Relaxed structures: Cu2ZnSiS2Se2

In Cu2ZnSiS2Se2, a fraction x of the Zn atoms was replaced by Cd. Every composition used one cell of 16 atoms with 2 of these sites, and the atoms and the lattice relaxed.

Cu2ZnSiS2Se2 (P1), relaxed in r2SCAN (VASP):
16
Lattice="-6.003 -2.6812 -0.0076 -3.6407 2.681 -4.8324 2.362 -5.3617 -4.8245" pbc="T T T"
Se -3.135 -3.931 -8.997
Cu -4.943 -5.37 -8.303
S -6.749 -4.092 -7.801
Si -2.46 -2.607 -7.246
S -4.174 -1.413 -6.696
Cu -5.983 -2.687 -6.191
Se -1.784 -3.927 -5.491
Se -7.787 -1.247 -5.499
Zn -3.638 -5.416 -4.835
Zn -3.638 -0.054 -4.835
Se -5.497 -3.931 -4.173
Cu -1.302 -2.689 -3.47
S -3.109 -1.411 -2.968
Si -4.822 -2.607 -2.421
S -6.536 -1.413 -1.871
Cu -2.342 -0.006 -1.359

Cu2ZnSiS2Se2 (started in P1), relaxed in PBEsol (Quantum ESPRESSO) (doubtful: it relaxed to a cell whose proportions differ from the given one's by over 8%):
{"group": "C2", "cell": {"a": 11.89, "b": 5.333, "c": 5.347, "beta": 116.14}, "sites": [["Cu", "4c", 0.2499, 0.4986, 0.7192], ["S", "4c", 0.1221, 0.2385, 0.386], ["Se", "4c", 0.1294, 0.7656, 0.8662], ["Si", "2b", 0, 0.0139, 0.5], ["Zn", "2a", 0, 0.4892, 0]]}

Cu2CdSiS2Se2 (P1), relaxed in r2SCAN (VASP):
16
Lattice="-5.9354 -2.7963 0.1326 -3.4872 2.7968 -4.9061 2.4491 -5.5938 -5.039" pbc="T T T"
Se -2.989 -4.013 -9.175
Cu -4.685 -5.618 -8.473
S -6.462 -4.346 -7.799
Si -2.262 -2.719 -7.426
S -3.999 -1.55 -6.92
Cu -5.776 -2.823 -6.245
Se -1.535 -4.012 -5.676
Se -7.471 -1.215 -5.543
Cd -3.486 -5.632 -4.907
Cd -3.486 -0.039 -4.907
Se -5.437 -4.013 -4.136
Cu -1.198 -2.821 -3.567
S -2.975 -1.55 -2.893
Si -4.711 -2.719 -2.387
S -6.448 -1.55 -1.881
Cu -2.289 -0.027 -1.339

Cu2CdSiS2Se2 (started in P1), relaxed in PBEsol (Quantum ESPRESSO) (doubtful: it relaxed to a cell whose proportions differ from the given one's by over 8%):
{"group": "C2", "cell": {"a": 11.805, "b": 5.54, "c": 5.553, "beta": 117.12}, "sites": [["Cd", "2a", 0, 0.4937, 0], ["Cu", "4c", 0.2498, 0.4947, 0.7208], ["S", "4c", 0.1285, 0.2251, 0.405], ["Se", "4c", 0.1363, 0.7807, 0.8576], ["Si", "2b", 0, 0.0142, 0.5]]}
